Monoclinic LiFe3O2F6 from first principles

The starting structure is Materials Project mp-754427.

Method
VASP relaxed the atoms and the lattice in PBE+U, with PBE PAW potentials (Li_sv, O, F, Fe_pv), a 520 eV cutoff, Gaussian smearing of 0.05 eV, U = 5.3 eV on Fe d and 4×5×2 k-points along the computed cell's own vectors. r2SCAN was run once at that geometry, with no U, from the same starting spins. The spins are collinear and spin–orbit coupling is left out, so no moment has an orbital part. An atom's moment is the part within a sphere round it, so the atoms' moments needn't add up to the cell's. In a test, such moments on V to Ni lay typically 0.2 to 0.4 μB from measured ordered moments. In a test, a search of spin orders like the one below ended with antiparallel spins for three in four known antiferromagnets, and with parallel ones for seven in eight ferromagnets.

Computing times, on virtual CPUs of a shared Intel Xeon server
Method | k-points | Work | Runs | Total CPU time
PBE+U (VASP) | 4×5×2 | 1 cell of 24 atoms, relaxed | 6 | 3.8 h
r2SCAN (VASP) | 4×5×2 | 1 cell of 24 atoms, fixed geometry | 1 | 2 h
A total includes any relaxation, mostly from another method's geometry, and further runs for band edges, spin states, other properties or references, whose cells and meshes can differ.

The PBE+U formation energy is against the pure elements, each relaxed by the same method but with no U on Fe. It includes the fitted corrections of Wang et al. (2021) that the Materials Project uses: −0.687 eV for each O, −0.462 eV for each F and −2.256 eV for each Fe. In a test on known compounds, such values lay typically 0.05 eV per atom from measured enthalpies, and over 0.18 in one case of ten. It doesn't show whether the crystal is stable against other compounds.

Results
Net spin moment of the 24-atom cell: PBE+U gives 0.00 μB, r2SCAN gives 0.00 μB
Formation energy: PBE+U gives −2.500 eV/atom
Volume: PBE+U gives 11.16 Å³ per atom

In PBE+U the state given has antiparallel spins that cancel, and a gap at the computed k-points. Its spins started with sizes of 5 μB on Fe. The crystal was first relaxed from a start with parallel spins, and two other patterns of signs were then tried at that geometry. The lower lay 125 meV per atom of Fe below the first state, so it was relaxed in its turn and is the one given. The first had parallel spins, with a net moment of 30.00 μB for this cell. An order that wasn't tried may lie lower. The relaxation kept the symmetry of the atoms and their starting spins. Any distortions of under 0.02 Å were then averaged out.

Structure
The crystal is monoclinic (P21/c). Its 24-atom cell in fractional coordinates:
a, b, c = 5.558, 4.696, 10.319 Å; α, β, γ = 90°, 96°, 90°
Li 0 0.5 0.5
Li 0 0 0
O 0.5207 0.184 0.671
O 0.4793 0.684 0.829
O 0.5207 0.316 0.171
O 0.4793 0.816 0.329
F 0.7205 0.6886 0.5766
F 0.2223 0.8017 0.5729
F 0.0208 0.2852 0.685
F 0.9792 0.7852 0.815
F 0.7777 0.3017 0.9271
F 0.2795 0.1886 0.9234
F 0.7205 0.8114 0.0766
F 0.2223 0.6983 0.0729
F 0.0208 0.2148 0.185
F 0.9792 0.7148 0.315
F 0.7777 0.1983 0.4271
F 0.2795 0.3114 0.4234
Fe 0.5 0 0.5
Fe 0.7282 0.4775 0.7457
Fe 0.2718 0.9775 0.7543
Fe 0.5 0.5 0
Fe 0.7282 0.0225 0.2457
Fe 0.2718 0.5225 0.2543

Spin moments in μB, in the same order of atoms:
PBE+U: 0.00 0.00 0.09 −0.09 −0.09 0.09 0.00 0.11 −0.01 0.01 −0.11 0.00 0.00 −0.11 0.01 −0.01 0.11 0.00 4.35 −4.32 4.32 −4.35 4.32 −4.32
r2SCAN: 0.00 0.00 0.10 −0.10 −0.10 0.10 0.00 0.14 −0.02 0.02 −0.14 0.00 0.00 −0.14 0.02 −0.02 0.14 0.00 4.17 −4.12 4.12 −4.17 4.12 −4.12